Relaxed structures: TiTaCu6

In TiTaCu6, every Ta atom was replaced by Nb, Mo or W. Each began in the structure of TiTaCu6, and the atoms and the lattice relaxed within its symmetry.

TiTaCu6 (Pmm2), relaxed in AM05 (SIESTA):
{"group": "Pmm2", "cell": {"a": 4.236, "b": 5.458, "c": 4.319}, "sites": [["Cu", "1b", 0, 0.5, 0.3103], ["Cu", "1c", 0.5, 0, 0.6923], ["Cu", "2g", 0, 0.2556, 0.824], ["Cu", "2h", 0.5, 0.2497, 0.1762], ["Ta", "1a", 0, 0, 0.3266], ["Ti", "1d", 0.5, 0.5, 0.6704]]}

TiNbCu6 (Pmm2), relaxed in PBEsol (GPAW):
{"group": "Pmm2", "cell": {"a": 4.264, "b": 5.518, "c": 4.34}, "sites": [["Cu", "1b", 0, 0.5, 0.3127], ["Cu", "1c", 0.5, 0, 0.6912], ["Cu", "2g", 0, 0.2574, 0.8255], ["Cu", "2h", 0.5, 0.2496, 0.1742], ["Nb", "1a", 0, 0, 0.3271], ["Ti", "1d", 0.5, 0.5, 0.6695]]}

TiNbCu6 (Pmm2), relaxed in AM05 (SIESTA):
{"group": "Pmm2", "cell": {"a": 4.227, "b": 5.502, "c": 4.299}, "sites": [["Cu", "1b", 0, 0.5, 0.3072], ["Cu", "1c", 0.5, 0, 0.6965], ["Cu", "2g", 0, 0.2562, 0.8201], ["Cu", "2h", 0.5, 0.2503, 0.18], ["Nb", "1a", 0, 0, 0.3215], ["Ti", "1d", 0.5, 0.5, 0.6747]]}

TiMoCu6 (Pmm2), relaxed in PBEsol (GPAW):
{"group": "Pmm2", "cell": {"a": 4.214, "b": 5.521, "c": 4.293}, "sites": [["Cu", "1b", 0, 0.5, 0.3078], ["Cu", "1c", 0.5, 0, 0.6877], ["Cu", "2g", 0, 0.2494, 0.8211], ["Cu", "2h", 0.5, 0.2457, 0.1813], ["Mo", "1a", 0, 0, 0.3203], ["Ti", "1d", 0.5, 0.5, 0.6792]]}

TiMoCu6 (Pmm2), relaxed in AM05 (SIESTA):
{"group": "Pmm2", "cell": {"a": 4.164, "b": 5.592, "c": 4.206}, "sites": [["Cu", "1b", 0, 0.5, 0.2941], ["Cu", "1c", 0.5, 0, 0.7033], ["Cu", "2g", 0, 0.2495, 0.8045], ["Cu", "2h", 0.5, 0.2472, 0.1975], ["Mo", "1a", 0, 0, 0.3024], ["Ti", "1d", 0.5, 0.5, 0.6961]]}

TiWCu6 (Pmm2), relaxed in PBEsol (GPAW):
{"group": "Pmm2", "cell": {"a": 4.223, "b": 5.494, "c": 4.308}, "sites": [["Cu", "1b", 0, 0.5, 0.3092], ["Cu", "1c", 0.5, 0, 0.6841], ["Cu", "2g", 0, 0.2483, 0.8235], ["Cu", "2h", 0.5, 0.245, 0.1794], ["Ti", "1d", 0.5, 0.5, 0.6778], ["W", "1a", 0, 0, 0.3231]]}

TiWCu6 (Pmm2), relaxed in AM05 (SIESTA):
{"group": "Pmm2", "cell": {"a": 4.188, "b": 5.496, "c": 4.258}, "sites": [["Cu", "1b", 0, 0.5, 0.302], ["Cu", "1c", 0.5, 0, 0.693], ["Cu", "2g", 0, 0.2492, 0.8154], ["Cu", "2h", 0.5, 0.2466, 0.1871], ["Ti", "1d", 0.5, 0.5, 0.6852], ["W", "1a", 0, 0, 0.3149]]}
